Relaxed structures: SrHfO3

In SrHfO3, one Hf atom in 8 was replaced by Sc, V or Ni. All runs used one cell of 40 atoms, in which the atoms and the lattice relaxed.

SrHfO3 (I4/mcm), relaxed in PBE (Quantum ESPRESSO):
{"group": "I4/mcm", "cell": {"a": 5.788, "c": 8.348}, "sites": [["Hf", "4c", 0, 0, 0], ["O", "4a", 0, 0, 0.25], ["O", "8h", 0.1955, 0.3045, 0], ["Sr", "4b", 0, 0.5, 0.25]]}

Sc substituting for Hf in SrHfO3 (I4/mcm), 1 in 8, spin-polarized, relaxed in PBE (Quantum ESPRESSO):
{"group": "I4/m", "cell": {"a": 8.195, "c": 16.681}, "sites": [["Hf", "2b", 0, 0, 0.5], ["Hf", "4c", 0, 0.5, 0], ["Hf", "4d", 0, 0.5, 0.25], ["Hf", "4e", 0, 0, 0.2505], ["O", "4e", 0, 0, 0.1263], ["O", "4e", 0, 0, 0.3754], ["O", "8g", 0, 0.5, 0.1252], ["O", "8h", 0.0523, 0.2523, 0], ["O", "8h", 0.0543, 0.2497, 0.5], ["O", "16i", 0.0539, 0.7497, 0.2502], ["Sc", "2a", 0, 0, 0], ["Sr", "16i", 0.2459, 0.7538, 0.1235]]}

V substituting for Hf in SrHfO3 (I4/mcm), 1 in 8, spin-polarized, relaxed in PBE (Quantum ESPRESSO):
{"group": "I4/m", "cell": {"a": 8.13, "c": 16.597}, "sites": [["Hf", "2b", 0, 0, 0.5], ["Hf", "4c", 0, 0.5, 0], ["Hf", "4d", 0, 0.5, 0.25], ["Hf", "4e", 0, 0, 0.2496], ["O", "4e", 0, 0, 0.1206], ["O", "4e", 0, 0, 0.3744], ["O", "8g", 0, 0.5, 0.1246], ["O", "8h", 0.0402, 0.2402, 0], ["O", "8h", 0.0502, 0.2507, 0.5], ["O", "16i", 0.057, 0.75, 0.2483], ["Sr", "16i", 0.2441, 0.7554, 0.1233], ["V", "2a", 0, 0, 0]]}

Ni substituting for Hf in SrHfO3 (I4/mcm), 1 in 8, relaxed in PBE (Quantum ESPRESSO):
{"group": "I4/m", "cell": {"a": 8.123, "c": 16.542}, "sites": [["Hf", "2b", 0, 0, 0.5], ["Hf", "4c", 0, 0.5, 0], ["Hf", "4d", 0, 0.5, 0.25], ["Hf", "4e", 0, 0, 0.2502], ["Ni", "2a", 0, 0, 0], ["O", "4e", 0, 0, 0.1183], ["O", "4e", 0, 0, 0.3738], ["O", "8g", 0, 0.5, 0.1245], ["O", "8h", 0.0395, 0.2399, 0], ["O", "8h", 0.0454, 0.2507, 0.5], ["O", "16i", 0.0564, 0.7502, 0.2475], ["Sr", "16i", 0.2412, 0.7572, 0.1222]]}
